Crystal record: TiV3Ru4 (P4/mmm)

TiV3Ru4 was built from ScV3Ru4 (P4/mmm) by replacing Sc by Ti.

How was it computed?
Our DFT code relaxed the cell in PBEsol, with our DFT code's soft PAW datasets, plane waves to 420 eV, Gaussian smearing of 0.1 eV. A copy was also relaxed with the hybrid HSE06 (our DFT code), the machine-learned potential MACE-MPA-0 and r2SCAN (VASP).

Computing times, on virtual CPUs of a shared AMD EPYC server
Method | k-points | One run
PBEsol (our DFT code) | 9×9×7 | 35 s on 1 CPU
r2SCAN (VASP) | 9×9×7 | not given
OFR2 (VASP) | 9×9×7 | not given
HSEsol (our DFT code) | 7×7×6 | 36 s on 6 CPUs
HSE06 (our DFT code) | 7×7×6 | 37 s on 6 CPUs
MACE-MPA-0 | n/a | under 1 s on 1 CPU
One run is the wall time to compute the 8-atom cell from scratch, at fixed geometry with those k-points, plus any analysis of its bands, orbitals and charges, which differs between methods.

HSE06 tends to make a metal's bands too wide and its moments too large, so a GGA is often nearer to measurement. The density of states is a broadened average over interpolated bands, and can be 20% or more from the value at the Fermi level itself.

Where are the atoms?
The crystal is tetragonal (P4/mmm). Its primitive cell in extended XYZ format, in Å:
8
Lattice="4.2249 0 0 0 4.2249 0 0 0 5.9831" pbc="T T T"
Ti 0 0 0
V 0 0 2.992
V 2.112 2.112 0
V 2.112 2.112 2.992
Ru 0 2.112 1.5
Ru 0 2.112 4.483
Ru 2.112 0 1.5
Ru 2.112 0 4.483

What does the calculation predict?
Property | PBEsol | HSE06 | MACE-MPA-0 | r2SCAN
Formation energy (eV/atom) | −0.343 | −0.493 | −0.368 | −0.414
Volume per atom (Å³) | 13.35 | 13.35 | 13.84 | 13.63
Bulk modulus (GPa) | 265 | n/a | 228 | n/a
Density of states at E_F (states/eV per atom) | 1.32 | 0.84 | n/a | 1.26
Shear modulus (GPa) | 102 | n/a | 71 | n/a
Debye temperature from elasticity (K) | 463 | n/a | 389 | n/a
Highest phonon at Γ (cm⁻¹) | 285 | n/a | 299 | n/a

It has no band gap in PBEsol, and the states at the Fermi level are mainly V d and Ru d. It has none in HSEsol or HSE06 either.

What is known of its stability?
At 0 K, PBEsol finds no imaginary vibration at the zone centre.